Relaxed structures: Al4As3Sb

In Al4As3Sb, one Sb atom in 4 was replaced by Se, Te or Bi. All runs used one cell of 32 atoms, in which the atoms and the lattice relaxed.

Al4As3Sb (Pmm2), relaxed in PBE (CP2K):
{"group": "Pmm2", "cell": {"a": 4.147, "b": 8.302, "c": 5.861}, "sites": [["Al", "1c", 0.5, 0, 0.4918], ["Al", "1d", 0.5, 0.5, 0.5273], ["Al", "2g", 0, 0.236, 0.991], ["As", "1a", 0, 0, 0.2504], ["As", "2h", 0.5, 0.2415, 0.7497], ["Sb", "1b", 0, 0.5, 0.2492]]}

Se substituting for Sb in Al4As3Sb (Pmm2), 1 in 4, relaxed in r2SCAN (VASP):
{"group": "Fmm2", "cell": {"a": 16.246, "b": 16.276, "c": 11.615}, "sites": [["Al", "8c", 0, 0.1289, 0.7548], ["Al", "8c", 0, 0.1339, 0.2546], ["Al", "8d", 0.1202, 0, 0.4861], ["Al", "8d", 0.1266, 0, 0.9855], ["Al", "16e", 0.1251, 0.2499, 0.0028], ["Al", "16e", 0.2495, 0.1324, 0.2563], ["As", "8b", 0.25, 0.25, 0.1247], ["As", "8c", 0, 0.2467, 0.624], ["As", "16e", 0.1237, 0.1288, 0.3765], ["As", "16e", 0.1246, 0.1283, 0.8738], ["Sb", "4a", 0, 0, 0.1255], ["Sb", "8d", 0.2465, 0, 0.626], ["Se", "4a", 0, 0, 0.6255]]}

Se substituting for Sb in Al4As3Sb (Pmm2), 1 in 4, relaxed in PBEsol (VASP):
{"group": "Fmm2", "cell": {"a": 16.238, "b": 16.304, "c": 11.597}, "sites": [["Al", "8c", 0, 0.1291, 0.754], ["Al", "8c", 0, 0.134, 0.2543], ["Al", "8d", 0.1206, 0, 0.4866], ["Al", "8d", 0.1268, 0, 0.9854], ["Al", "16e", 0.125, 0.2496, 0.0027], ["Al", "16e", 0.2493, 0.1323, 0.2562], ["As", "8b", 0.25, 0.25, 0.1247], ["As", "8c", 0, 0.247, 0.6237], ["As", "16e", 0.1235, 0.1289, 0.3768], ["As", "16e", 0.1246, 0.1283, 0.8737], ["Sb", "4a", 0, 0, 0.1258], ["Sb", "8d", 0.2467, 0, 0.6267], ["Se", "4a", 0, 0, 0.6256]]}

Se substituting for Sb in Al4As3Sb (Pmm2), 1 in 4, relaxed in PBE (CP2K):
{"group": "Fmm2", "cell": {"a": 16.446, "b": 16.476, "c": 11.744}, "sites": [["Al", "8c", 0, 0.129, 0.7545], ["Al", "8c", 0, 0.1334, 0.2542], ["Al", "8d", 0.1205, 0, 0.487], ["Al", "8d", 0.1265, 0, 0.9864], ["Al", "16e", 0.1251, 0.2499, 0.0029], ["Al", "16e", 0.2496, 0.1321, 0.2557], ["As", "8b", 0.25, 0.25, 0.1247], ["As", "8c", 0, 0.2471, 0.624], ["As", "16e", 0.1238, 0.1288, 0.3763], ["As", "16e", 0.1247, 0.1282, 0.8739], ["Sb", "4a", 0, 0, 0.1254], ["Sb", "8d", 0.2467, 0, 0.626], ["Se", "4a", 0, 0, 0.6253]]}

Te substituting for Sb in Al4As3Sb (Pmm2), 1 in 4, spin-polarized, relaxed in r2SCAN (VASP):
{"group": "Fmm2", "cell": {"a": 16.369, "b": 16.413, "c": 11.595}, "sites": [["Al", "8c", 0, 0.1332, 0.2545], ["Al", "8c", 0, 0.1376, 0.7605], ["Al", "8d", 0.1261, 0, 0.9853], ["Al", "8d", 0.1296, 0, 0.4799], ["Al", "16e", 0.1248, 0.2499, 0.0038], ["Al", "16e", 0.2497, 0.1323, 0.2554], ["As", "8b", 0.25, 0.25, 0.1248], ["As", "8c", 0, 0.2496, 0.6233], ["As", "16e", 0.1243, 0.13, 0.3751], ["As", "16e", 0.1255, 0.129, 0.8754], ["Sb", "4a", 0, 0, 0.1253], ["Sb", "8d", 0.2494, 0, 0.6274], ["Te", "4a", 0, 0, 0.6253]]}

Te substituting for Sb in Al4As3Sb (Pmm2), 1 in 4, spin-polarized, relaxed in PBEsol (VASP):
{"group": "Fmm2", "cell": {"a": 16.375, "b": 16.408, "c": 11.585}, "sites": [["Al", "8c", 0, 0.1331, 0.2543], ["Al", "8c", 0, 0.1372, 0.7603], ["Al", "8d", 0.1261, 0, 0.9855], ["Al", "8d", 0.1293, 0, 0.4799], ["Al", "16e", 0.125, 0.2498, 0.0039], ["Al", "16e", 0.2496, 0.1324, 0.2555], ["As", "8b", 0.25, 0.25, 0.1245], ["As", "8c", 0, 0.2495, 0.6229], ["As", "16e", 0.1242, 0.1302, 0.375], ["As", "16e", 0.1257, 0.129, 0.8754], ["Sb", "4a", 0, 0, 0.1255], ["Sb", "8d", 0.2493, 0, 0.6276], ["Te", "4a", 0, 0, 0.6255]]}

Te substituting for Sb in Al4As3Sb (Pmm2), 1 in 4, spin-polarized, relaxed in PBE (CP2K):
{"group": "Fmm2", "cell": {"a": 16.554, "b": 16.605, "c": 11.731}, "sites": [["Al", "8c", 0, 0.1328, 0.2542], ["Al", "8c", 0, 0.1374, 0.7603], ["Al", "8d", 0.1261, 0, 0.9861], ["Al", "8d", 0.1297, 0, 0.4805], ["Al", "16e", 0.1249, 0.2499, 0.0034], ["Al", "16e", 0.2497, 0.1321, 0.2552], ["As", "8b", 0.25, 0.25, 0.1248], ["As", "8c", 0, 0.2497, 0.6233], ["As", "16e", 0.1243, 0.1298, 0.375], ["As", "16e", 0.1256, 0.1288, 0.8755], ["Sb", "4a", 0, 0, 0.1252], ["Sb", "8d", 0.2495, 0, 0.6275], ["Te", "4a", 0, 0, 0.6252]]}

Bi substituting for Sb in Al4As3Sb (Pmm2), 1 in 4, relaxed in r2SCAN (VASP):
{"group": "Fmm2", "cell": {"a": 16.428, "b": 16.453, "c": 11.613}, "sites": [["Al", "8c", 0, 0.132, 0.7546], ["Al", "8c", 0, 0.1344, 0.257], ["Al", "8d", 0.1247, 0, 0.4855], ["Al", "8d", 0.1269, 0, 0.9831], ["Al", "16e", 0.1252, 0.2498, 0.0046], ["Al", "16e", 0.2498, 0.1325, 0.2545], ["As", "8b", 0.25, 0.25, 0.1248], ["As", "8c", 0, 0.2495, 0.6247], ["As", "16e", 0.1253, 0.1298, 0.8745], ["As", "16e", 0.1253, 0.1298, 0.3759], ["Bi", "4a", 0, 0, 0.126], ["Sb", "4a", 0, 0, 0.6255], ["Sb", "8d", 0.2496, 0, 0.6255]]}

Bi substituting for Sb in Al4As3Sb (Pmm2), 1 in 4, relaxed in PBEsol (VASP):
{"group": "Fmm2", "cell": {"a": 16.43, "b": 16.453, "c": 11.612}, "sites": [["Al", "8c", 0, 0.1319, 0.7546], ["Al", "8c", 0, 0.1345, 0.2571], ["Al", "8d", 0.1247, 0, 0.4855], ["Al", "8d", 0.1269, 0, 0.983], ["Al", "16e", 0.1252, 0.2498, 0.0047], ["Al", "16e", 0.2498, 0.1325, 0.2544], ["As", "8b", 0.25, 0.25, 0.1246], ["As", "8c", 0, 0.2494, 0.6245], ["As", "16e", 0.1253, 0.1299, 0.8745], ["As", "16e", 0.1254, 0.1298, 0.3759], ["Bi", "4a", 0, 0, 0.1262], ["Sb", "4a", 0, 0, 0.6256], ["Sb", "8d", 0.2496, 0, 0.6256]]}

Bi substituting for Sb in Al4As3Sb (Pmm2), 1 in 4, relaxed in PBE (CP2K):
{"group": "Fmm2", "cell": {"a": 16.619, "b": 16.637, "c": 11.744}, "sites": [["Al", "8c", 0, 0.1316, 0.7543], ["Al", "8c", 0, 0.1343, 0.2569], ["Al", "8d", 0.1247, 0, 0.4865], ["Al", "8d", 0.1271, 0, 0.9839], ["Al", "16e", 0.1252, 0.2498, 0.0044], ["Al", "16e", 0.2498, 0.1322, 0.2541], ["As", "8b", 0.25, 0.25, 0.1248], ["As", "8c", 0, 0.2494, 0.6248], ["As", "16e", 0.1253, 0.1296, 0.8744], ["As", "16e", 0.1254, 0.1295, 0.3759], ["Bi", "4a", 0, 0, 0.1258], ["Sb", "4a", 0, 0, 0.6254], ["Sb", "8d", 0.2495, 0, 0.6254]]}
